Relaxed structures: Mn3Ni

Films of Mn3Ni with (0001) faces were cut to different thicknesses. Each has the bulk's composition, and bare surfaces. The in-plane lattice was held at the bulk's, and all atoms relaxed.

Mn3Ni (P63/mmc), relaxed in PBEsol (GPAW):
{"group": "P6_3/mmc", "cell": {"a": 4.926, "c": 3.929}, "sites": [["Mn", "6h", 0.1606, 0.3213, 0.75], ["Ni", "2c", "1/3", "2/3", 0.25]]}

The (0001) surface of Mn3Ni (P63/mmc), 3.9 Å film, relaxed in r2SCAN (VASP):
8
Lattice="4.9266 0 0 -2.4633 4.2666 0 0 0 14.9585" pbc="T T F"
Ni 2.463 1.422 6.449
Mn 0 1.387 6.616
Mn -1.262 3.573 6.616
Mn 1.262 3.573 6.616
Mn 1.201 0.694 8.343
Mn 3.725 0.694 8.343
Mn 2.463 2.879 8.343
Ni 0 2.844 8.51

The (0001) surface of Mn3Ni (P63/mmc), 3.9 Å film, relaxed in PBEsol (GPAW):
8
Lattice="4.9259 0 0 -2.463 4.266 0 0 0 14.9585" pbc="T T F"
Ni 2.463 1.422 6.471
Mn 0 1.378 6.604
Mn -1.27 3.577 6.604
Mn 1.27 3.577 6.604
Mn 1.193 0.689 8.355
Mn 3.733 0.689 8.355
Mn 2.463 2.888 8.355
Ni 0 2.844 8.487

The (0001) surface of Mn3Ni (P63/mmc), 5.9 Å film, spin-polarized, relaxed in r2SCAN (VASP):
12
Lattice="4.9266 0 0 -2.4633 4.2666 0 0 0 16.9169" pbc="T T F"
Mn 0 1.432 6.078
Mn -1.223 3.55 6.078
Mn 1.223 3.55 6.078
Ni 2.463 1.422 6.409
Mn 1.232 0.711 8.458
Mn 3.695 0.711 8.458
Ni 0 2.844 8.458
Mn 2.463 2.844 8.458
Ni 2.463 1.422 10.508
Mn 0 1.432 10.839
Mn -1.223 3.55 10.839
Mn 1.223 3.55 10.839

The (0001) surface of Mn3Ni (P63/mmc), 5.9 Å film, spin-polarized, relaxed in PBEsol (GPAW) (doubtful):
12
Lattice="4.9259 0 0 -2.463 4.266 0 0 0 16.9169" pbc="T T F"
Mn 0 1.361 6.536
Ni 2.463 1.422 6.502
Mn -1.284 3.586 6.536
Mn 1.284 3.586 6.536
Mn 1.197 0.691 8.458
Mn 3.729 0.691 8.458
Ni 0 2.844 8.458
Mn 2.463 2.884 8.458
Mn 0 1.361 10.381
Ni 2.463 1.422 10.415
Mn -1.284 3.586 10.381
Mn 1.284 3.586 10.381

The (0001) surface of Mn3Ni (P63/mmc), 7.8 Å film, relaxed in r2SCAN (VASP):
16
Lattice="4.9266 0 0 -2.4633 4.2666 0 0 0 18.8754" pbc="T T F"
Ni 2.463 1.422 6.45
Mn 0 1.349 6.566
Mn -1.295 3.592 6.566
Mn 1.295 3.592 6.566
Mn 1.176 0.679 8.387
Mn 3.751 0.679 8.387
Mn 2.463 2.909 8.387
Ni 0 2.844 8.527
Ni 2.463 1.422 10.349
Mn 0 1.358 10.489
Mn -1.288 3.588 10.489
Mn 1.288 3.588 10.489
Mn 1.168 0.674 12.309
Mn 3.759 0.674 12.309
Mn 2.463 2.918 12.309
Ni 0 2.844 12.426

The (0001) surface of Mn3Ni (P63/mmc), 7.8 Å film, relaxed in PBEsol (GPAW):
16
Lattice="4.9259 0 0 -2.463 4.266 0 0 0 18.8754" pbc="T T F"
Ni 2.463 1.422 6.476
Mn 0 1.346 6.564
Mn -1.297 3.593 6.564
Mn 1.297 3.593 6.564
Mn 1.181 0.682 8.395
Mn 3.745 0.682 8.395
Mn 2.463 2.902 8.395
Ni 0 2.844 8.525
Ni 2.463 1.422 10.35
Mn 0 1.364 10.48
Mn -1.282 3.584 10.48
Mn 1.282 3.584 10.48
Mn 1.166 0.673 12.312
Mn 3.76 0.673 12.312
Mn 2.463 2.92 12.312
Ni 0 2.844 12.399
